Relaxed structures: TaC

In TaC, a fraction x of the Ta atoms was replaced by Hf. Every composition used one cell of 6 atoms with 3 of these sites, and the atoms and the lattice relaxed.

TaC (I4/mmm), relaxed in PBE (VASP):
{"group": "I4/mmm", "cell": {"a": 3.166, "c": 4.482}, "sites": [["C", "2b", 0, 0, 0.5], ["Ta", "2a", 0, 0, 0]]}

HfTa2C3 (Immm), relaxed in PBE (VASP):
{"group": "Immm", "cell": {"a": 3.2, "b": 4.53, "c": 9.604}, "sites": [["C", "2d", 0, 0.5, 0], ["C", "4j", 0, 0.5, 0.3299], ["Hf", "2a", 0, 0, 0], ["Ta", "4i", 0, 0, 0.3347]]}

HfC (Fm-3m), relaxed in PBE (VASP):
{"group": "Fm-3m", "cell": {"a": 4.647}, "sites": [["C", "4b", 0, 0, 0.5], ["Hf", "4a", 0, 0, 0]]}
